Relaxed structures from a DFT study of Ce on Si's site in Si3N4 (P31c)

They can include metastable forms and reference structures, such as a clean host or a free molecule. Learned potentials proposed many of the starting structures, and made any amorphous part.

A periodic cell (CeN48Si35, charge +2), relaxed in HSE06:
84
Lattice="3.8763 -6.7139 5.6197 -7.7525 0 5.6197 -3.8763 -6.7139 -5.6197" pbc="T T T"
N -3.847 -6.757 -3.958
N -2.623 -8.934 -2.564
N -6.326 -6.684 -2.577
N -2.596 -4.584 -2.583
N -5.034 -9.352 -1.291
N -8.783 -6.386 -1.255
N -1.035 -6.371 -1.265
Si -3.608 -8.388 -1.188
N -3.89 -6.688 -1.195
Si -2.578 -5.567 -1.151
N -5.601 -4.389 -1.236
N -1.15 -2.61 -1.246
Si -5.52 -6.113 -1.149
Ce -1.133 -10.022 -0.41
Si -6.166 -9.594 0.009
Si -7.966 -7.258 0.014
Si -5.221 -3.268 0.016
Si -2.31 -2.887 0.023
Si -0.213 -7.048 0.06
N -2.7 -8.727 0.218
N -6.33 -6.732 0.233
N -2.676 -4.573 0.236
N -5.552 -9.021 1.541
N -1.066 -7.009 1.538
N -5.034 -4.086 1.535
N -1.158 -10.914 1.621
N -8.771 -7.023 1.553
N -1.69 -2.318 1.551
Si 0.327 -11.769 1.704
Si -10.276 -7.867 1.656
Si -2.601 -7.817 1.659
Si -5.514 -7.287 1.654
N -3.9 -6.691 1.683
Si -3.579 -5.004 1.658
Si -1.622 -0.593 1.672
N -0.104 -4.533 2.379
N -3.884 -11.199 2.494
N -7.734 -4.483 2.51
Si 1.443 -3.901 2.575
Si -4.089 -12.878 2.826
Si -2.316 -10.551 2.842
Si -5.215 -10.156 2.804
Si -7.962 -6.158 2.82
Si -0.274 -6.203 2.837
Si -6.167 -3.822 2.796
Si -1.401 -3.459 2.805
Si -9.055 -3.443 2.855
N -2.639 -8.849 3.024
N 1.341 -6.873 2.999
N -6.534 -2.145 3.044
N -6.561 -11.26 3.067
N -6.332 -6.707 3.053
N -2.661 -4.606 3.055
N 2.015 -4.748 3.994
N -4.938 -9.374 4.345
N -5.532 -4.396 4.309
Si -6.442 -12.319 4.447
N -1.03 -6.404 4.373
Si 2.217 -6.401 4.408
Si -5.468 -6.112 4.423
Si -3.498 -8.406 4.456
N -3.863 -6.719 4.481
Si -2.559 -5.583 4.479
Si -7.404 -1.739 4.479
N 0.003 -8.952 5.319
N -7.396 -8.649 5.299
N -3.853 -2.221 5.3
Si -5.182 -3.269 5.563
Si -5.965 -9.618 5.669
Si -0.24 -7.281 5.653
N -6.629 -11.232 5.819
N -2.6 -8.801 5.855
N 1.425 -6.779 5.854
N -6.297 -6.625 5.877
N -2.654 -4.566 5.858
N -6.479 -2.15 5.86
N -5.047 -4.126 7.067
N -5.435 -9.036 7.173
N -1.027 -7.013 7.181
Si -2.546 -7.834 7.29
Si -5.466 -7.31 7.256
N -3.865 -6.703 7.304
Si -3.561 -5.006 7.262
N -3.863 -6.757 10.093

A periodic cell (CeN48Si35, charge +1, net moment 1 μB), relaxed in HSE06:
84
Lattice="3.8763 -6.7139 5.6197 -7.7525 0 5.6197 -3.8763 -6.7139 -5.6197" pbc="T T T"
N -3.842 -6.763 -3.958
N -2.631 -8.933 -2.56
N -6.33 -6.69 -2.577
N -2.573 -4.598 -2.579
N -5.042 -9.351 -1.3
N -8.788 -6.382 -1.253
N -1.025 -6.372 -1.262
N -1.144 -2.622 -1.253
Si -3.62 -8.383 -1.188
N -3.891 -6.676 -1.2
N -5.622 -4.388 -1.208
Si -5.522 -6.111 -1.149
Si -2.564 -5.571 -1.146
Ce -1.2 -10.058 -0.303
Si -6.169 -9.593 0.003
Si -7.968 -7.256 0.012
Si -0.182 -7.077 0.046
Si -5.223 -3.261 0.025
Si -2.306 -2.885 0.016
N -2.762 -8.709 0.232
N -6.331 -6.734 0.235
N -2.676 -4.57 0.237
N -5.565 -9.021 1.542
N -1.06 -7.026 1.523
N -5.028 -4.075 1.541
N -1.685 -2.316 1.543
N -8.769 -7.026 1.554
Si 0.33 -11.773 1.722
N -1.14 -10.932 1.702
Si -10.276 -7.875 1.664
Si -2.608 -7.807 1.654
Si -5.516 -7.286 1.66
N -3.906 -6.679 1.689
Si -3.576 -4.997 1.661
Si -1.621 -0.585 1.661
N -0.088 -4.541 2.376
N -3.878 -11.194 2.495
N -7.724 -4.483 2.504
Si 1.467 -3.912 2.602
Si -4.09 -12.872 2.826
Si -5.214 -10.157 2.803
Si -7.962 -6.157 2.824
Si -0.255 -6.221 2.82
Si -6.163 -3.819 2.799
Si -1.383 -3.463 2.796
Si -9.05 -3.443 2.839
Si -2.312 -10.546 2.867
N -2.643 -8.841 3.028
N 1.324 -6.936 2.998
N -6.534 -2.142 3.04
N -6.543 -11.275 3.055
N -6.329 -6.7 3.058
N -2.654 -4.6 3.051
N 2.071 -4.739 3.976
N -4.941 -9.376 4.342
N -5.526 -4.387 4.308
Si -6.456 -12.318 4.447
N -1.027 -6.403 4.362
Si 2.208 -6.385 4.367
Si -5.47 -6.105 4.439
Si -3.507 -8.402 4.456
N -3.861 -6.714 4.481
Si -2.555 -5.581 4.472
Si -7.406 -1.737 4.476
N -7.405 -8.666 5.242
N 0.004 -8.952 5.32
N -3.853 -2.216 5.29
Si -6.003 -9.613 5.648
Si -0.234 -7.276 5.644
Si -5.181 -3.263 5.566
N -6.647 -11.24 5.822
N 1.429 -6.77 5.838
N -2.601 -8.793 5.855
N -6.287 -6.593 5.891
N -2.655 -4.565 5.853
N -6.476 -2.143 5.856
N -5.434 -9.049 7.148
N -5.036 -4.105 7.067
N -1.025 -7.008 7.176
Si -2.55 -7.825 7.288
Si -5.478 -7.316 7.252
N -3.871 -6.701 7.303
Si -3.566 -5.003 7.262
N -3.869 -6.763 10.085

A periodic cell (CeN48Si35), relaxed in HSE06:
84
Lattice="3.8763 -6.7139 5.6197 -7.7525 0 5.6197 -3.8763 -6.7139 -5.6197" pbc="T T T"
N -3.839 -6.775 -3.963
N -2.654 -8.919 -2.567
N -6.341 -6.682 -2.574
N -2.53 -4.615 -2.577
N -5.048 -9.329 -1.312
N -1.024 -6.38 -1.258
N -1.145 -2.626 -1.27
Si -3.633 -8.343 -1.207
N -3.903 -6.635 -1.22
N -8.79 -6.367 -1.25
Si -5.533 -6.095 -1.142
Si -2.544 -5.569 -1.14
N -5.675 -4.373 -1.13
Ce -1.426 -10.165 -0.068
Si -6.172 -9.581 -0.007
Si -7.973 -7.248 0.008
Si -0.187 -7.196 0.011
Si -2.305 -2.878 0.003
Si -5.229 -3.226 0.054
N -2.857 -8.637 0.244
N -6.333 -6.736 0.237
N -2.68 -4.556 0.235
N -5.582 -9.015 1.542
N -1.071 -7.016 1.514
N -1.684 -2.3 1.527
N -8.771 -7.027 1.551
N -5.012 -4.035 1.561
Si 0.357 -11.794 1.746
Si -10.278 -7.884 1.658
Si -2.623 -7.77 1.666
Si -5.525 -7.279 1.668
N -3.924 -6.646 1.711
Si -3.575 -4.974 1.666
Si -1.623 -0.56 1.652
N -1.105 -10.985 1.884
N -0.047 -4.527 2.415
N -3.865 -11.17 2.496
N -7.718 -4.479 2.488
Si 1.527 -3.9 2.626
Si -4.101 -12.852 2.829
Si -5.222 -10.147 2.809
Si -7.975 -6.154 2.831
Si -0.249 -6.218 2.801
Si -6.166 -3.813 2.802
Si -1.357 -3.451 2.787
Si -9.049 -3.435 2.805
Si -2.319 -10.53 2.95
N -6.505 -11.309 3.026
N -2.663 -8.821 3.045
N 1.307 -6.957 3.001
N -2.634 -4.588 3.043
N -6.537 -2.136 3.033
N -6.341 -6.692 3.059
N 2.248 -4.724 3.906
Si 2.231 -6.353 4.315
N -5.534 -4.385 4.305
Si -6.475 -12.31 4.448
N -4.984 -9.368 4.35
N -1.031 -6.39 4.353
Si -3.551 -8.396 4.472
N -3.875 -6.699 4.484
Si -5.499 -6.109 4.462
Si -2.561 -5.573 4.465
Si -7.41 -1.741 4.47
N -7.587 -8.795 5.227
N 0.004 -8.927 5.325
N -3.854 -2.203 5.266
Si -5.178 -3.254 5.549
Si -6.145 -9.589 5.609
Si -0.226 -7.243 5.635
N -6.685 -11.266 5.828
N 1.437 -6.704 5.823
N -2.654 -4.555 5.843
N -6.474 -2.14 5.843
N -2.615 -8.771 5.862
N -6.317 -6.612 5.885
N -5.018 -4.069 7.044
N -5.482 -9.056 7.116
Si -5.512 -7.323 7.231
N -1.029 -6.987 7.17
Si -2.564 -7.802 7.289
N -3.895 -6.695 7.298
Si -3.574 -4.993 7.26
N -3.862 -6.782 10.076

A periodic cell (CeN48Si35, charge -1, net moment 1 μB), relaxed in HSE06:
84
Lattice="3.8763 -6.7139 5.6197 -7.7525 0 5.6197 -3.8763 -6.7139 -5.6197" pbc="T T T"
N -3.845 -6.722 -4.006
N -2.662 -8.857 -2.625
N -6.327 -6.736 -2.569
N -2.623 -4.568 -2.626
N -1.644 -11.307 -1.44
N -4.968 -9.348 -1.275
N -1.017 -6.369 -1.287
N -1.125 -2.644 -1.299
Si -3.497 -8.313 -1.199
N -3.868 -6.638 -1.228
N -8.771 -6.412 -1.248
Si -5.495 -6.133 -1.158
Si -2.529 -5.548 -1.203
N -5.611 -4.407 -1.149
Si -6.171 -9.56 -0.011
Si -7.95 -7.266 0.015
Si -0.189 -7.324 -0.048
Si -2.256 -2.906 -0.011
Si -5.202 -3.274 0.059
Ce -3.244 -10.95 0.173
N -2.758 -8.721 0.221
N -6.289 -6.786 0.221
N -2.642 -4.574 0.219
N -5.527 -9.05 1.542
N -8.744 -7.036 1.536
N -1.01 -7.007 1.505
N -1.652 -2.307 1.518
Si 0.245 -11.686 1.616
Si -10.289 -7.837 1.625
Si -2.519 -7.843 1.613
N -4.985 -4.082 1.567
Si -1.592 -0.562 1.64
N -1.279 -10.998 1.673
Si -5.457 -7.293 1.662
N -3.848 -6.692 1.691
Si -3.52 -5.014 1.65
N -7.72 -4.483 2.483
N 0.056 -4.488 2.501
N -3.846 -11.19 2.571
Si -7.953 -6.168 2.819
Si -0.171 -6.198 2.761
Si -6.156 -3.841 2.808
Si 1.661 -3.834 2.796
Si -9.085 -3.443 2.753
Si -1.283 -3.44 2.785
Si -4.082 -12.902 2.867
Si -2.223 -10.521 2.937
Si -5.225 -10.147 2.871
N -6.463 -11.344 3.027
N 1.401 -6.878 2.995
N -6.294 -6.671 3.024
N -2.575 -4.587 3.026
N -6.501 -2.15 3.014
N -2.618 -8.832 3.053
Si 2.307 -6.248 4.318
N -5.516 -4.392 4.327
N -4.975 -9.355 4.365
N -0.954 -6.361 4.361
Si -2.528 -5.584 4.438
Si -7.397 -1.745 4.439
Si -6.447 -12.3 4.485
Si -3.536 -8.413 4.462
N -3.839 -6.701 4.472
Si -5.485 -6.127 4.466
N -7.655 -8.858 5.126
N 0.034 -8.984 5.311
N -3.851 -2.229 5.276
Si -6.27 -9.583 5.577
Si -0.207 -7.327 5.612
Si -5.192 -3.27 5.596
N -6.54 -11.297 5.847
N -2.566 -8.785 5.845
N 1.439 -6.74 5.805
N -2.571 -4.563 5.84
N -6.466 -2.128 5.824
N -6.31 -6.628 5.864
N -5.502 -9.046 7.091
N -4.966 -4.065 7.111
Si -5.494 -7.326 7.203
N -0.99 -6.995 7.153
Si -2.539 -7.817 7.274
N -3.855 -6.703 7.265
Si -3.524 -5.006 7.262
N -3.825 -6.78 10.05

A periodic cell (CeN48Si35, charge -2, net moment 2 μB), relaxed in HSE06:
84
Lattice="3.8763 -6.7139 5.6197 -7.7525 0 5.6197 -3.8763 -6.7139 -5.6197" pbc="T T T"
N -3.838 -6.726 -4.013
N -2.636 -8.836 -2.623
N -6.328 -6.728 -2.585
N -2.621 -4.577 -2.629
N -1.482 -11.305 -1.484
N -5 -9.315 -1.276
N -8.76 -6.397 -1.262
N -1.014 -6.362 -1.282
N -1.127 -2.655 -1.294
Si -3.476 -8.357 -1.174
N -3.863 -6.658 -1.226
Si -5.486 -6.131 -1.176
Si -2.539 -5.558 -1.204
N -5.61 -4.402 -1.175
Ce -3.313 -11.03 0.037
Si -6.174 -9.555 -0.007
Si -7.946 -7.253 0
Si -0.198 -7.316 -0.032
Si -5.211 -3.277 0.045
Si -2.263 -2.903 -0.006
N -6.289 -6.768 0.213
N -2.647 -4.575 0.217
N -2.761 -8.721 0.259
N -8.739 -7.028 1.526
N -1.012 -6.987 1.521
N -1.642 -2.321 1.523
Si 0.241 -11.688 1.607
N -5.563 -9.029 1.551
Si -10.282 -7.834 1.622
Si -2.524 -7.836 1.625
N -4.99 -4.082 1.56
Si -1.585 -0.567 1.635
N -1.269 -11.005 1.655
Si -5.465 -7.281 1.656
N -3.856 -6.68 1.705
Si -3.522 -5.009 1.652
N -7.725 -4.484 2.479
N -3.851 -11.166 2.55
N 0.077 -4.483 2.595
Si -4.079 -12.874 2.838
Si -7.958 -6.167 2.82
Si -0.168 -6.199 2.795
Si -6.16 -3.846 2.805
Si 1.7 -3.81 2.848
Si -9.09 -3.446 2.756
Si -1.28 -3.436 2.808
Si -2.232 -10.518 2.891
Si -5.222 -10.138 2.858
N -6.452 -11.344 3.016
N 1.4 -6.886 3.006
N -6.299 -6.662 3.026
N -2.573 -4.59 3.03
N -6.513 -2.162 3.018
N -2.616 -8.825 3.062
Si 2.322 -6.233 4.318
N -5.518 -4.391 4.325
N -4.983 -9.349 4.362
N -0.981 -6.395 4.373
Si -2.536 -5.59 4.446
Si -7.4 -1.752 4.444
Si -6.448 -12.299 4.474
Si -3.54 -8.417 4.463
N -3.849 -6.704 4.478
Si -5.491 -6.126 4.471
N -7.649 -8.844 5.136
N 0.027 -8.981 5.323
N -3.857 -2.221 5.273
Si -6.272 -9.584 5.576
Si -0.2 -7.316 5.635
Si -5.192 -3.267 5.598
N -6.528 -11.299 5.844
N 1.467 -6.784 5.789
N -2.587 -4.561 5.839
N -6.47 -2.134 5.827
N -2.586 -8.801 5.852
N -6.316 -6.618 5.872
N -5.506 -9.047 7.095
N -4.973 -4.059 7.106
Si -5.501 -7.324 7.211
N -1 -7.027 7.171
Si -2.548 -7.829 7.279
N -3.861 -6.706 7.267
Si -3.537 -5.003 7.269
N -3.809 -6.794 10.05

A periodic cell (CeN48Si35, charge -3, net moment 3 μB), relaxed in HSE06:
84
Lattice="3.8763 -6.7139 5.6197 -7.7525 0 5.6197 -3.8763 -6.7139 -5.6197" pbc="T T T"
N -3.83 -6.729 -4.006
N -2.637 -8.832 -2.615
N -6.329 -6.728 -2.585
N -2.605 -4.579 -2.628
N -1.457 -11.279 -1.475
N -5.034 -9.239 -1.283
N -8.763 -6.394 -1.264
N -1.006 -6.359 -1.278
N -1.122 -2.659 -1.284
Si -3.487 -8.35 -1.165
N -3.86 -6.641 -1.225
Si -5.487 -6.123 -1.182
Si -2.533 -5.555 -1.203
N -5.629 -4.396 -1.199
Ce -3.528 -11.104 -0.107
Si -6.167 -9.545 0.007
Si -0.184 -7.313 -0.028
Si -7.944 -7.244 0
Si -5.223 -3.284 0.03
Si -2.253 -2.906 0.016
N -6.292 -6.747 0.216
N -2.641 -4.582 0.218
N -2.776 -8.754 0.253
N -8.733 -7.025 1.531
N -1.005 -6.996 1.518
N -5.009 -4.093 1.547
N -1.625 -2.338 1.545
Si 0.249 -11.689 1.608
N -1.242 -11.006 1.648
N -5.589 -9.008 1.571
Si -2.524 -7.855 1.604
Si -10.278 -7.834 1.631
Si -3.535 -5.016 1.639
Si -1.577 -0.583 1.644
Si -5.466 -7.272 1.657
N -3.855 -6.688 1.692
N -3.861 -11.176 2.515
N -7.722 -4.48 2.484
N 0.078 -4.497 2.639
Si -4.079 -12.876 2.831
Si -2.242 -10.525 2.838
Si -5.213 -10.135 2.849
Si -7.95 -6.162 2.825
Si -0.156 -6.225 2.815
Si -6.158 -3.843 2.805
Si -9.085 -3.442 2.763
Si 1.701 -3.807 2.865
Si -1.294 -3.461 2.862
N -6.45 -11.336 3.02
N -2.624 -8.831 3.046
N 1.418 -6.897 3.01
N -6.289 -6.644 3.031
N -2.607 -4.588 3.013
N -6.52 -2.159 3.018
Si 2.299 -6.201 4.341
N -5.517 -4.38 4.328
N -4.968 -9.347 4.357
Si -3.528 -8.397 4.45
N -1 -6.498 4.352
Si -2.47 -5.551 4.447
Si -7.404 -1.739 4.447
Si -6.455 -12.293 4.473
N -3.822 -6.681 4.479
Si -5.464 -6.117 4.474
N -7.625 -8.835 5.133
N 0.032 -9.007 5.34
N -3.855 -2.213 5.281
Si -6.254 -9.585 5.574
Si -0.19 -7.337 5.636
Si -5.189 -3.259 5.602
N -6.507 -11.299 5.848
N -2.591 -8.804 5.848
N 1.475 -6.817 5.801
N -6.466 -2.124 5.826
N -6.299 -6.612 5.872
N -2.597 -4.548 5.862
N -5.492 -9.046 7.095
N -4.984 -4.051 7.11
Si -5.489 -7.322 7.214
N -0.997 -7.047 7.175
Si -2.548 -7.83 7.273
N -3.854 -6.7 7.272
Si -3.547 -4.992 7.281
N -3.82 -6.782 10.056

A periodic cell (CeN48Si35, charge +1, net moment 1 μB), relaxed in HSE06:
84
Lattice="3.8763 -6.7139 5.6197 -7.7525 0 5.6197 -3.8763 -6.7139 -5.6197" pbc="T T T"
N -3.842 -6.763 -3.948
N -2.635 -8.932 -2.558
N -6.333 -6.676 -2.568
N -2.559 -4.598 -2.57
N -5.039 -9.341 -1.299
N -1.024 -6.375 -1.26
N -1.157 -2.596 -1.263
Si -3.619 -8.366 -1.188
N -3.889 -6.661 -1.197
N -8.785 -6.37 -1.245
N -5.638 -4.377 -1.172
Si -5.521 -6.1 -1.137
Si -2.549 -5.569 -1.138
Ce -1.348 -10.186 -0.213
Si -6.167 -9.581 0.005
Si -7.964 -7.244 0.016
Si -0.183 -7.161 0.018
Si -5.228 -3.239 0.039
Si -2.311 -2.878 0.014
N -2.786 -8.697 0.245
N -6.327 -6.727 0.242
N -2.676 -4.558 0.239
N -5.572 -9.013 1.548
N -1.059 -7.03 1.521
N -5.02 -4.053 1.548
N -1.694 -2.3 1.54
N -8.77 -7.02 1.554
Si 0.34 -11.774 1.741
Si -10.272 -7.872 1.667
Si -2.61 -7.797 1.667
Si -5.518 -7.277 1.67
N -3.908 -6.667 1.698
Si -3.577 -4.987 1.664
Si -1.621 -0.572 1.675
N -1.131 -10.937 1.782
N -0.089 -4.518 2.366
N -3.877 -11.175 2.504
N -7.73 -4.468 2.498
Si 1.474 -3.89 2.555
Si -4.095 -12.854 2.836
Si -5.224 -10.144 2.816
Si -0.286 -6.19 2.802
Si -7.97 -6.147 2.83
Si -6.166 -3.814 2.797
Si -9.06 -3.429 2.824
Si -1.386 -3.446 2.796
Si -2.321 -10.531 2.913
N -2.66 -8.828 3.048
N 1.325 -6.902 2.989
N -6.534 -2.136 3.041
N -6.532 -11.286 3.051
N -6.336 -6.685 3.06
N -2.648 -4.593 3.05
N 2.107 -4.83 3.844
N -5.528 -4.378 4.301
N -4.979 -9.36 4.356
N -1.027 -6.384 4.359
Si 2.239 -6.431 4.379
Si -6.456 -12.31 4.456
Si -3.539 -8.395 4.472
N -3.873 -6.701 4.49
Si -5.49 -6.098 4.454
Si -2.565 -5.571 4.474
Si -7.398 -1.747 4.481
N -7.561 -8.771 5.243
N 0.002 -8.929 5.319
N -3.846 -2.199 5.274
Si -5.169 -3.249 5.545
Si -6.114 -9.585 5.622
Si -0.241 -7.252 5.648
N -6.683 -11.25 5.828
N 1.429 -6.731 5.847
N -2.611 -8.777 5.864
N -6.309 -6.591 5.887
N -2.65 -4.555 5.854
N -6.474 -2.146 5.861
N -5.02 -4.077 7.042
N -5.499 -9.034 7.141
Si -5.48 -7.303 7.206
N -1.028 -6.989 7.18
Si -2.554 -7.811 7.294
N -3.878 -6.691 7.307
Si -3.566 -4.989 7.264
N -3.85 -6.78 10.096

A periodic cell (CeN48Si35, charge -4), relaxed in HSE06:
84
Lattice="3.8763 -6.7139 5.6197 -7.7525 0 5.6197 -3.8763 -6.7139 -5.6197" pbc="T T T"
N -3.899 -6.732 -3.961
N -2.747 -8.865 -2.575
N -6.421 -6.66 -2.577
N -2.551 -4.641 -2.579
N -5.11 -9.33 -1.275
N -1.162 -2.68 -1.251
Si -3.661 -8.36 -1.166
N -3.948 -6.642 -1.192
N -8.819 -6.378 -1.208
N -1.036 -6.37 -1.224
Si -5.595 -6.11 -1.176
N -5.647 -4.38 -1.179
Si -2.584 -5.577 -1.136
Ce -1.322 -10.227 -0.47
Si -6.238 -9.612 0.03
Si -8.025 -7.24 0.013
Si -0.162 -7.187 0.044
Si -5.259 -3.261 0.038
Si -2.334 -2.854 0.018
N -6.36 -6.736 0.249
N -2.708 -4.559 0.248
N -2.855 -8.669 0.251
N -1.049 -7.014 1.543
N -5.598 -9.024 1.563
Si -2.595 -7.801 1.636
N -8.805 -7.045 1.584
N -5.047 -4.064 1.556
N -1.747 -2.309 1.568
Si 0.353 -11.748 1.666
Si -10.353 -7.866 1.657
Si -5.535 -7.285 1.669
N -3.925 -6.667 1.717
Si -3.593 -4.992 1.68
Si -1.698 -0.549 1.673
N -1.001 -10.804 1.755
N -3.663 -11.109 2.395
N -0.158 -4.507 2.368
N -7.745 -4.492 2.488
Si -4.29 -12.709 2.808
N -5.901 -11.678 2.763
Si -5.051 -10.18 2.75
Si -8.006 -6.168 2.847
Si -0.249 -6.171 2.834
Si 1.452 -3.967 2.787
Si -6.196 -3.817 2.809
Si -9.08 -3.444 2.817
Si -1.415 -3.448 2.818
Si -2.169 -10.476 2.857
N 1.371 -6.749 3.033
N -6.575 -2.154 3.03
N -2.609 -8.783 3.061
N -6.35 -6.682 3.064
N -2.7 -4.587 3.081
N -7.968 -11.285 3.56
Si -6.613 -12.219 4.335
N -4.94 -9.402 4.325
N -5.564 -4.381 4.305
N -1.056 -6.383 4.379
Si 2.252 -6.024 4.443
Si -3.537 -8.403 4.459
N -3.894 -6.713 4.488
Si -5.509 -6.103 4.486
Si -2.598 -5.561 4.531
Si -7.456 -1.726 4.477
N -7.474 -8.719 5.215
N -0.042 -8.979 5.272
N -3.911 -2.215 5.342
Si -6.103 -9.586 5.62
Si -0.23 -7.29 5.638
Si -5.247 -3.28 5.614
N -6.538 -11.259 5.848
N 1.402 -6.88 5.824
N -6.522 -2.133 5.846
N -2.644 -8.809 5.867
N -6.307 -6.566 5.918
N -2.773 -4.546 5.882
N -5.179 -4.134 7.05
N -5.494 -9.017 7.159
N -1.018 -7.08 7.156
Si -2.577 -7.804 7.288
Si -5.495 -7.259 7.291
N -3.878 -6.698 7.296
Si -3.655 -4.94 7.532
N -3.897 -6.818 10.12

A periodic cell (CeN48Si35, charge -3, net moment 1 μB), relaxed in HSE06:
84
Lattice="3.8763 -6.7139 5.6197 -7.7525 0 5.6197 -3.8763 -6.7139 -5.6197" pbc="T T T"
N -3.832 -6.728 -4.012
N -2.613 -8.813 -2.625
N -6.327 -6.723 -2.592
N -2.621 -4.584 -2.631
N -1.352 -11.289 -1.537
N -5.007 -9.31 -1.28
N -8.756 -6.387 -1.268
N -1.013 -6.356 -1.276
N -1.136 -2.663 -1.292
Si -3.459 -8.395 -1.164
N -3.861 -6.673 -1.221
Si -5.48 -6.129 -1.186
Si -2.548 -5.564 -1.202
N -5.604 -4.395 -1.194
Ce -3.325 -11.104 -0.049
Si -6.162 -9.561 -0.004
Si -0.203 -7.308 -0.015
Si -7.941 -7.244 -0.012
Si -5.217 -3.27 0.037
Si -2.281 -2.884 -0.005
N -6.288 -6.752 0.209
N -2.662 -4.566 0.211
N -2.768 -8.729 0.282
N -8.731 -7.023 1.518
N -1.011 -6.975 1.537
N -1.632 -2.335 1.526
Si 0.244 -11.693 1.599
N -1.259 -11.008 1.642
N -5.585 -9.013 1.558
Si -10.274 -7.827 1.615
Si -2.525 -7.831 1.631
N -4.999 -4.08 1.558
Si -1.577 -0.58 1.636
Si -5.469 -7.273 1.652
N -3.861 -6.671 1.71
Si -3.526 -5.002 1.652
N -3.854 -11.157 2.535
N -7.73 -4.488 2.48
N 0.095 -4.481 2.642
Si -4.081 -12.861 2.817
Si -5.217 -10.134 2.843
Si -7.962 -6.169 2.821
Si -0.152 -6.198 2.834
Si -6.167 -3.849 2.805
Si -9.094 -3.449 2.759
Si -1.273 -3.44 2.816
Si -2.239 -10.516 2.859
Si 1.722 -3.783 2.882
N -6.439 -11.347 3.001
N 1.407 -6.903 3.006
N -6.302 -6.655 3.026
N -2.572 -4.591 3.031
N -6.539 -2.175 3.024
N -2.617 -8.822 3.066
Si 2.303 -6.201 4.319
N -5.519 -4.389 4.322
N -4.992 -9.346 4.354
N -0.999 -6.41 4.386
Si -2.541 -5.596 4.45
Si -7.416 -1.748 4.448
Si -6.456 -12.299 4.462
Si -3.545 -8.421 4.462
N -3.858 -6.708 4.476
Si -5.495 -6.124 4.472
N -7.646 -8.833 5.151
N 0.011 -8.958 5.342
N -3.85 -2.217 5.269
Si -6.272 -9.588 5.574
Si -5.188 -3.26 5.595
Si -0.195 -7.272 5.683
N -6.52 -11.301 5.84
N 1.502 -6.838 5.784
N -2.598 -4.564 5.839
N -6.47 -2.13 5.822
N -2.612 -8.818 5.859
N -6.316 -6.614 5.874
N -5.505 -9.054 7.092
N -4.981 -4.051 7.096
Si -5.502 -7.327 7.212
N -1.021 -7.07 7.211
Si -2.566 -7.845 7.286
N -3.866 -6.709 7.264
Si -3.553 -5 7.274
N -3.813 -6.794 10.048

A periodic cell (CeN48Si35, charge +1, net moment 1 μB), relaxed in DD-RSH-CAM:
84
Lattice="3.8763 -6.7139 5.6197 -7.7525 0 5.6197 -3.8763 -6.7139 -5.6197" pbc="T T T"
N -3.839 -6.767 -3.972
N -2.643 -8.93 -2.563
N -6.33 -6.686 -2.586
N -2.56 -4.609 -2.589
N -5.051 -9.347 -1.302
N -8.788 -6.382 -1.254
N -1.035 -6.365 -1.264
N -1.142 -2.631 -1.254
Si -3.637 -8.369 -1.202
N -3.902 -6.663 -1.217
Si -5.532 -6.112 -1.155
Si -2.576 -5.564 -1.153
N -5.634 -4.387 -1.185
Ce -1.233 -10.031 -0.175
Si -6.176 -9.596 0.001
Si -7.977 -7.264 0.009
Si -0.224 -7.07 0.045
Si -5.221 -3.256 0.036
Si -2.304 -2.883 0.016
N -2.794 -8.658 0.225
N -6.335 -6.753 0.222
N -2.69 -4.566 0.229
N -5.566 -9.028 1.541
N -1.072 -7.013 1.528
N -1.679 -2.318 1.541
Si -5.523 -7.293 1.647
N -8.774 -7.031 1.553
N -5.027 -4.066 1.552
Si -1.62 -0.581 1.649
Si 0.337 -11.783 1.721
Si -10.282 -7.885 1.659
Si -2.629 -7.788 1.66
N -3.923 -6.666 1.693
Si -3.579 -4.991 1.66
N -1.129 -10.952 1.754
N -0.066 -4.54 2.422
N -3.867 -11.197 2.496
N -7.723 -4.487 2.512
Si 1.498 -3.92 2.646
Si -4.091 -12.871 2.825
Si -5.203 -10.167 2.798
Si -7.97 -6.158 2.818
Si -0.252 -6.218 2.829
Si -6.169 -3.819 2.804
Si -9.046 -3.452 2.842
Si -1.372 -3.465 2.798
Si -2.314 -10.552 2.891
N -6.518 -11.296 3.03
N -2.649 -8.842 3.019
N 1.327 -6.916 2.993
N -6.335 -6.695 3.038
N -2.638 -4.612 3.039
N -6.544 -2.145 3.032
N 2.166 -4.695 3.994
N -4.921 -9.4 4.341
N -5.538 -4.399 4.315
Si -6.46 -12.315 4.437
N -1.029 -6.411 4.364
Si 2.221 -6.337 4.354
Si -5.461 -6.116 4.402
Si -3.504 -8.413 4.452
N -3.862 -6.722 4.471
Si -2.553 -5.587 4.465
Si -7.41 -1.734 4.471
N -7.349 -8.604 5.242
N 0.006 -8.952 5.334
N -3.862 -2.225 5.306
Si -5.994 -9.609 5.641
Si -0.225 -7.275 5.644
Si -5.189 -3.271 5.574
N -6.669 -11.227 5.808
N -2.594 -8.787 5.85
N 1.437 -6.771 5.821
N -2.669 -4.567 5.838
N -6.473 -2.138 5.844
N -6.29 -6.657 5.861
N -5.047 -4.125 7.062
N -5.433 -9.06 7.153
N -1.022 -7.007 7.173
Si -2.546 -7.825 7.282
Si -5.473 -7.34 7.278
N -3.875 -6.708 7.292
Si -3.567 -5.008 7.255
N -3.866 -6.765 10.074
